Relaxed structures from a DFT study of interstitial Li in Sc2O3 (Ia-3)

They can include metastable forms and reference structures, such as a clean host or a free molecule. Learned potentials proposed many of the starting structures, and made any amorphous part.

A periodic cell (LiO48Sc32, charge +1), relaxed in DD-RSH-CAM:
81
Lattice="0 0 -9.8336 0 9.8336 0 9.8336 0 0" pbc="T T T"
O 3.533 1.288 -8.903
O 6.286 3.608 -8.903
O 1.362 6.205 -8.902
O 8.43 8.517 -8.895
O 6.198 0.948 -8.469
O 8.966 1.274 -8.49
O 0.913 3.537 -8.544
O 3.602 3.964 -8.461
O 8.514 5.828 -8.468
O 5.838 6.287 -8.546
O 3.968 8.449 -8.546
O 1.272 8.898 -8.44
Sc 9.799 7.277 -7.758
Sc 4.899 2.471 -7.739
Sc 2.099 4.91 -7.384
Sc 6.988 4.91 -7.384
Li 0.207 9.827 -7.385
Sc 2.877 9.826 -7.383
Sc 7.614 9.827 -7.382
Sc 9.797 2.542 -7.009
Sc 4.896 7.348 -7.027
O 1.27 0.922 -6.327
O 8.513 3.992 -6.298
O 3.6 5.855 -6.305
O 8.965 8.544 -6.278
O 6.196 8.871 -6.299
O 3.966 1.371 -6.22
O 5.838 3.534 -6.219
O 0.913 6.282 -6.221
O 8.425 1.3 -5.874
O 1.361 3.615 -5.866
O 6.286 6.213 -5.864
O 3.533 8.532 -5.863
Sc 2.453 2.105 -4.928
Sc 7.348 2.808 -4.921
Sc 4.895 4.913 -4.92
Sc 9.816 4.917 -4.907
Sc 2.436 7.025 -4.926
Sc 7.361 7.726 -4.921
Sc 4.9 9.825 -4.906
Sc 9.79 0.028 -4.822
O 6.28 1.287 -3.978
O 3.515 3.613 -3.985
O 8.435 6.216 -3.988
O 1.359 8.546 -3.973
O 0.938 1.394 -3.629
O 8.87 3.531 -3.627
O 3.95 6.294 -3.631
O 5.853 8.436 -3.634
O 3.609 0.936 -3.544
O 6.19 3.97 -3.542
O 1.277 5.856 -3.543
O 8.518 8.883 -3.537
Sc 4.899 2.46 -2.816
Sc 9.823 7.35 -2.818
Sc 2.794 4.91 -2.466
Sc 7.704 4.91 -2.467
Sc 2.11 9.827 -2.466
Sc 6.989 9.827 -2.468
Sc 9.821 2.468 -2.115
Sc 4.899 7.358 -2.116
O 8.516 0.935 -1.395
O 1.276 3.962 -1.392
O 6.19 5.85 -1.391
O 3.609 8.884 -1.389
O 5.854 1.384 -1.298
O 3.951 3.525 -1.302
O 8.871 6.287 -1.306
O 0.938 8.424 -1.305
O 1.359 1.276 -0.961
O 6.28 8.534 -0.956
O 8.435 3.604 -0.945
O 3.515 6.206 -0.947
Sc 9.79 9.79 -0.113
Sc 7.361 2.096 -0.011
Sc 2.436 2.795 -0.006
Sc 4.895 4.907 -0.013
Sc 9.817 4.901 -0.025
Sc 7.347 7.012 -0.014
Sc 2.453 7.716 -0.006
Sc 4.899 9.828 -0.028

A periodic cell (LiO48Sc32, net moment 1 μB), relaxed in DD-RSH-CAM:
81
Lattice="0 0 -9.8336 0 9.8336 0 9.8336 0 0" pbc="T T T"
Sc 7.381 2.119 -9.832
Sc 0.006 4.9 -9.829
Sc 2.464 7.742 -9.829
O 3.447 1.3 -8.86
O 6.308 3.63 -8.892
O 1.397 6.205 -8.877
O 8.392 8.497 -8.82
Li 1.121 1.118 -8.721
O 8.95 1.344 -8.564
O 0.981 3.447 -8.539
O 3.639 3.992 -8.473
O 8.561 5.846 -8.455
O 5.87 6.306 -8.543
O 3.977 8.453 -8.516
O 1.275 8.949 -8.495
O 6.205 0.962 -8.444
Sc 4.917 2.469 -7.721
Sc 0.007 7.38 -7.721
Sc 7.743 0.011 -7.376
Sc 2.119 4.917 -7.37
Sc 7.024 4.937 -7.391
Sc 2.875 9.774 -7.312
Sc 9.775 2.527 -6.965
Sc 4.941 7.362 -7.021
O 1.301 0.979 -6.392
O 8.524 4.01 -6.278
O 3.625 5.851 -6.3
O 6.224 8.898 -6.296
O 3.992 1.366 -6.201
O 5.852 3.539 -6.215
O 0.947 6.308 -6.209
O 8.913 8.464 -6.222
O 8.454 1.323 -5.863
O 6.304 6.215 -5.866
O 1.367 3.638 -5.847
O 3.562 8.523 -5.83
Sc 0.011 0.006 -4.939
Sc 4.949 0.001 -4.891
Sc 2.47 2.118 -4.923
Sc 7.363 2.818 -4.899
Sc 0.002 4.948 -4.891
Sc 4.923 4.922 -4.917
Sc 2.449 7.024 -4.902
Sc 7.385 7.742 -4.929
O 6.306 1.296 -3.97
O 3.539 3.624 -3.988
O 8.438 6.227 -3.967
O 1.384 8.561 -3.993
O 0.963 1.396 -3.634
O 8.899 3.543 -3.617
O 3.973 6.303 -3.623
O 5.873 8.438 -3.612
O 8.54 8.94 -3.624
O 3.631 0.947 -3.531
O 6.216 3.972 -3.536
O 1.296 5.869 -3.534
Sc 4.938 2.448 -2.815
Sc 9.771 7.419 -2.794
Sc 2.12 0.007 -2.459
Sc 2.818 4.94 -2.477
Sc 7.742 4.909 -2.455
Sc 7.046 9.77 -2.419
Sc 0.011 2.463 -2.097
Sc 4.91 7.385 -2.098
O 8.497 1.02 -1.447
O 1.323 3.976 -1.386
O 6.228 5.872 -1.402
O 3.618 8.913 -1.375
O 5.847 1.384 -1.278
O 4.011 3.561 -1.316
O 8.94 6.214 -1.3
O 1.02 8.392 -1.343
O 1.345 1.274 -0.89
O 8.465 3.618 -0.927
O 3.544 6.223 -0.941
O 6.215 8.54 -0.899
Sc 9.58 9.58 -0.26
Sc 2.528 2.874 -0.065
Sc 7.42 7.045 -0.069
Sc 4.901 0.009 0
Sc 4.949 4.949 -0.004

A periodic cell (LiO48Sc32, charge -1), relaxed in DD-RSH-CAM:
81
Lattice="0 0 -9.8336 0 9.8336 0 9.8336 0 0" pbc="T T T"
Sc 0.005 4.886 -9.822
Sc 2.461 7.743 -9.824
O 3.442 1.304 -8.85
O 6.312 3.632 -8.893
O 1.404 6.199 -8.872
Li 1.087 1.083 -8.756
O 8.392 8.506 -8.797
O 8.939 1.354 -8.563
O 0.99 3.442 -8.536
O 3.642 3.993 -8.469
O 8.571 5.854 -8.464
O 5.839 6.295 -8.526
O 3.966 8.46 -8.506
O 1.277 8.939 -8.485
O 6.2 0.966 -8.436
Sc 4.921 2.474 -7.718
Sc 0.005 7.381 -7.723
Sc 7.744 0.015 -7.379
Sc 2.122 4.92 -7.364
Sc 7.027 4.958 -7.409
Sc 2.872 9.776 -7.305
Sc 9.778 2.534 -6.969
Sc 4.936 7.36 -7.022
O 1.305 0.989 -6.397
O 8.528 4.02 -6.284
O 3.619 5.851 -6.291
O 6.221 8.901 -6.295
O 3.994 1.37 -6.198
O 5.852 3.548 -6.221
O 0.946 6.311 -6.207
O 8.919 8.465 -6.236
O 8.462 1.332 -5.874
O 6.301 6.219 -5.866
O 1.371 3.641 -5.846
O 3.556 8.527 -5.819
Sc 0.018 0.005 -4.954
Sc 4.962 0.006 -4.875
Sc 2.475 2.121 -4.918
Sc 7.361 2.817 -4.904
Sc 4.924 4.924 -4.915
Sc 0.006 4.964 -4.878
Sc 2.431 7.026 -4.881
Sc 7.385 7.751 -4.937
O 6.295 1.313 -4
O 3.549 3.618 -3.988
O 8.426 6.237 -3.967
O 1.375 8.57 -3.986
O 8.524 8.987 -3.704
O 0.967 1.404 -3.64
O 8.902 3.544 -3.619
O 3.973 6.299 -3.62
O 5.873 8.426 -3.602
O 3.633 0.946 -3.528
O 6.219 3.972 -3.54
O 1.314 5.838 -3.544
Sc 4.959 2.43 -2.812
Sc 9.668 7.487 -2.734
Sc 2.118 0.005 -2.458
Sc 2.817 4.935 -2.478
Sc 7.752 4.902 -2.455
Sc 7.106 9.667 -2.352
Sc 0.016 2.461 -2.095
Sc 4.903 7.385 -2.088
O 8.507 1.042 -1.447
O 1.333 3.966 -1.378
O 6.238 5.872 -1.414
O 3.604 8.918 -1.375
O 5.854 1.374 -1.268
O 4.021 3.556 -1.312
O 8.988 6.135 -1.317
O 1.043 8.392 -1.333
O 1.355 1.276 -0.901
O 8.465 3.604 -0.921
O 3.546 6.22 -0.938
O 6.136 8.523 -0.851
Sc 9.54 9.54 -0.299
Sc 7.488 7.105 -0.172
Sc 2.535 2.871 -0.062
Sc 4.886 0.016 -0.001
Sc 7.382 2.117 -0.001
Sc 4.966 4.962 0.001

A periodic cell (LiO48Sc32, charge -2, net moment 1 μB), relaxed in DD-RSH-CAM:
81
Lattice="0 0 -9.8336 0 9.8336 0 9.8336 0 0" pbc="T T T"
Sc 4.864 0.02 -9.814
Sc 7.378 2.118 -9.832
Sc 9.831 4.902 -9.809
Sc 4.965 4.965 -9.831
O 3.419 1.31 -8.865
O 6.303 3.628 -8.894
O 1.417 6.214 -8.872
Li 1.184 1.085 -8.752
O 8.406 8.518 -8.792
O 8.934 1.364 -8.57
O 1.255 8.998 -8.602
O 0.988 3.453 -8.541
O 3.638 3.993 -8.474
O 8.568 5.846 -8.466
O 5.842 6.294 -8.524
O 3.947 8.443 -8.485
O 6.188 0.965 -8.431
Sc 4.888 2.451 -7.713
Sc 0.097 7.452 -7.678
Sc 7.737 0.013 -7.378
Sc 2.105 4.912 -7.365
Sc 7.032 4.955 -7.414
Sc 2.792 9.652 -7.222
Sc 9.77 2.523 -6.978
Sc 4.947 7.36 -7.008
O 1.291 1.029 -6.415
O 8.513 4.003 -6.279
O 3.604 5.853 -6.308
O 6.237 8.905 -6.294
O 3.978 1.348 -6.188
O 5.834 3.537 -6.22
O 0.88 6.207 -6.216
O 8.877 8.453 -6.233
O 8.457 1.322 -5.884
O 6.3 6.214 -5.864
O 1.37 3.625 -5.842
O 3.676 8.507 -5.74
Sc 2.371 7.077 -4.976
Sc 0.068 9.786 -5.005
Sc 4.981 0.013 -4.873
Sc 2.475 2.123 -4.924
Sc 7.358 2.809 -4.908
Sc 0.004 4.942 -4.872
Sc 4.91 4.935 -4.915
Sc 7.391 7.752 -4.931
O 6.312 1.32 -3.981
O 3.545 3.623 -3.991
O 8.42 6.23 -3.96
O 1.382 8.574 -3.944
O 0.977 1.404 -3.65
O 8.541 8.983 -3.709
O 8.887 3.53 -3.612
O 1.307 5.848 -3.56
O 3.983 6.303 -3.624
O 5.894 8.432 -3.587
O 3.644 0.954 -3.518
O 6.215 3.979 -3.539
Sc 4.959 2.434 -2.809
Sc 9.668 7.492 -2.731
Sc 2.119 0.01 -2.462
Sc 7.749 4.905 -2.452
Sc 2.812 4.96 -2.503
Sc 7.122 9.658 -2.343
Sc 0.018 2.46 -2.102
Sc 4.906 7.386 -2.093
O 8.509 1.048 -1.444
O 1.329 3.978 -1.389
O 6.242 5.874 -1.407
O 3.607 8.922 -1.372
O 5.847 1.377 -1.258
O 4.024 3.568 -1.319
O 8.99 6.137 -1.315
O 1.042 8.394 -1.346
O 1.356 1.292 -0.919
O 8.461 3.607 -0.918
O 3.548 6.226 -0.946
O 6.132 8.526 -0.832
Sc 9.561 9.554 -0.285
Sc 7.504 7.114 -0.156
Sc 2.538 2.884 -0.075
Sc 2.457 7.751 -0.004

A periodic cell (LiO48Sc32, charge -3), relaxed in DD-RSH-CAM:
81
Lattice="0 0 -9.8336 0 9.8336 0 9.8336 0 0" pbc="T T T"
Sc 4.861 0.027 -9.795
Sc 9.832 4.909 -9.798
Sc 4.964 4.967 -9.831
O 3.445 1.344 -8.904
O 6.295 3.62 -8.895
O 1.416 6.229 -8.866
Li 1.22 1.104 -8.754
O 8.419 8.52 -8.792
O 8.933 1.368 -8.578
O 1.271 9.049 -8.646
O 0.989 3.455 -8.544
O 3.635 4.005 -8.479
O 8.528 5.795 -8.502
O 5.825 6.288 -8.517
O 3.939 8.448 -8.471
O 6.19 0.971 -8.425
Sc 4.867 2.442 -7.716
Sc 0.189 7.527 -7.614
Sc 7.729 0.008 -7.378
Sc 2.092 4.906 -7.367
Sc 7.028 4.956 -7.415
Sc 2.731 9.577 -7.167
Sc 9.761 2.521 -6.981
Sc 4.941 7.362 -7
O 1.294 1.064 -6.437
O 8.498 3.992 -6.272
O 3.587 5.854 -6.308
O 6.229 8.913 -6.292
O 3.975 1.341 -6.183
O 5.827 3.531 -6.222
O 0.828 6.147 -6.238
O 8.825 8.439 -6.233
O 8.451 1.314 -5.9
O 6.29 6.211 -5.86
O 1.366 3.62 -5.835
O 3.713 8.49 -5.699
Sc 2.298 7.131 -5.063
Sc 0.128 9.729 -5.063
Sc 4.982 0.019 -4.873
Sc 2.473 2.124 -4.933
Sc 7.358 2.8 -4.911
Sc 0 4.93 -4.863
Sc 4.898 4.943 -4.91
Sc 7.384 7.747 -4.928
O 6.315 1.321 -3.978
O 3.542 3.621 -3.991
O 8.409 6.222 -3.95
O 1.39 8.572 -3.893
O 0.998 1.407 -3.654
O 8.551 8.973 -3.713
O 8.879 3.518 -3.609
O 1.302 5.85 -3.575
O 4.029 6.281 -3.599
O 5.904 8.438 -3.574
O 3.651 0.961 -3.507
O 6.216 3.978 -3.542
Sc 4.97 2.438 -2.807
Sc 9.669 7.498 -2.73
Sc 2.118 0.016 -2.456
Sc 2.812 4.984 -2.521
Sc 7.745 4.898 -2.45
Sc 7.133 9.646 -2.34
Sc 0.024 2.457 -2.111
Sc 4.906 7.383 -2.091
O 8.513 1.043 -1.451
O 1.331 3.981 -1.403
O 6.251 5.877 -1.397
O 3.612 8.927 -1.362
O 5.851 1.376 -1.259
O 4.029 3.582 -1.331
O 8.998 6.136 -1.321
O 1.04 8.39 -1.335
O 1.354 1.304 -0.923
O 8.464 3.603 -0.921
O 3.55 6.23 -0.938
O 6.141 8.524 -0.819
Sc 9.568 9.56 -0.275
Sc 2.546 2.9 -0.086
Sc 7.521 7.108 -0.143
Sc 7.377 2.115 -0.004
Sc 2.46 7.754 0

A periodic cell (LiO48Sc32, net moment 1 μB), relaxed in DD-RSH-CAM:
81
Lattice="0 0 -9.8336 0 9.8336 0 9.8336 0 0" pbc="T T T"
O 3.516 1.289 -8.891
O 6.287 3.614 -8.899
O 1.373 6.186 -8.889
O 8.408 8.519 -8.82
O 6.177 0.957 -8.457
O 8.924 1.289 -8.51
O 0.925 3.521 -8.54
O 3.605 3.966 -8.461
O 8.527 5.833 -8.473
O 5.837 6.296 -8.548
O 3.963 8.452 -8.534
O 1.271 8.856 -8.441
Sc 4.894 2.475 -7.734
Sc 9.805 7.278 -7.74
Li 0.202 0.015 -7.463
Sc 7.606 0.003 -7.379
Sc 2.105 4.905 -7.379
Sc 6.991 4.93 -7.399
Sc 2.867 9.816 -7.38
Sc 9.785 2.547 -7.02
Sc 4.898 7.348 -7.029
O 1.265 0.933 -6.36
O 8.512 4.006 -6.3
O 3.599 5.854 -6.298
O 8.973 8.548 -6.28
O 6.19 8.874 -6.291
O 3.967 1.368 -6.215
O 5.837 3.539 -6.22
O 0.916 6.283 -6.211
O 8.427 1.317 -5.885
O 1.358 3.618 -5.862
O 6.283 6.213 -5.868
O 3.528 8.531 -5.85
Sc 9.802 0.035 -4.857
Sc 2.456 2.11 -4.93
Sc 7.346 2.807 -4.916
Sc 4.897 4.915 -4.916
Sc 9.816 4.934 -4.888
Sc 2.42 7.028 -4.902
Sc 7.365 7.734 -4.931
Sc 4.914 9.824 -4.885
O 6.29 1.283 -3.98
O 3.519 3.611 -3.985
O 8.416 6.226 -3.978
O 1.351 8.558 -3.975
O 0.947 1.407 -3.651
O 8.873 3.535 -3.63
O 3.947 6.292 -3.625
O 5.862 8.417 -3.62
O 8.509 8.926 -3.632
O 3.616 0.939 -3.542
O 6.191 3.965 -3.54
O 1.273 5.856 -3.529
Sc 4.919 2.441 -2.809
Sc 9.747 7.421 -2.77
Sc 2.789 4.909 -2.462
Sc 7.715 4.9 -2.459
Sc 2.12 9.827 -2.465
Sc 7.041 9.754 -2.402
Sc 9.829 2.463 -2.116
Sc 4.892 7.364 -2.104
O 8.507 1.016 -1.428
O 1.288 3.953 -1.384
O 6.203 5.858 -1.405
O 3.611 8.892 -1.389
O 5.854 1.374 -1.286
O 3.96 3.517 -1.299
O 8.914 6.205 -1.309
O 1.018 8.394 -1.313
O 1.357 1.261 -0.989
O 8.436 3.606 -0.934
O 3.522 6.199 -0.943
O 6.201 8.526 -0.906
Sc 9.684 9.685 -0.21
Sc 7.413 7.06 -0.082
Sc 4.885 0.001 -0.025
Sc 7.369 2.104 -0.006
Sc 2.43 2.775 -0.014
Sc 4.913 4.919 -0.011
Sc 9.821 4.886 -0.019
Sc 2.456 7.71 0.001
